Relaxed structures: MnSb

Films of MnSb with (11-20) faces were cut to different thicknesses. Each has the bulk's composition, and bare surfaces. The in-plane lattice was held at the bulk's, and all atoms relaxed.

MnSb (P63/mmc), spin-polarized, relaxed in r2SCAN (doubtful):
{"group": "P6_3/mmc", "cell": {"a": 4.144, "c": 5.835}, "sites": [["Mn", "2a", 0, 0, 0], ["Sb", "2c", "1/3", "2/3", 0.25]]}

The (11-20) surface of MnSb (P63/mmc), 8.0 Å film, spin-polarized, relaxed in r2SCAN:
16
Lattice="5.8346 0 0 0 7.1772 0 0 0 18.9849" pbc="T T F"
Sb 4.376 1.341 6.256
Sb 1.459 5.836 6.256
Mn 0 3.589 6.729
Mn 2.917 3.589 6.729
Mn 0 0 8.224
Mn 2.917 0 8.224
Sb 1.459 2.323 8.634
Sb 4.376 4.854 8.634
Sb 4.376 1.265 10.351
Sb 1.459 5.912 10.351
Mn 0 3.589 10.761
Mn 2.917 3.589 10.761
Mn 0 0 12.256
Mn 2.917 0 12.256
Sb 1.459 2.248 12.729
Sb 4.376 4.93 12.729
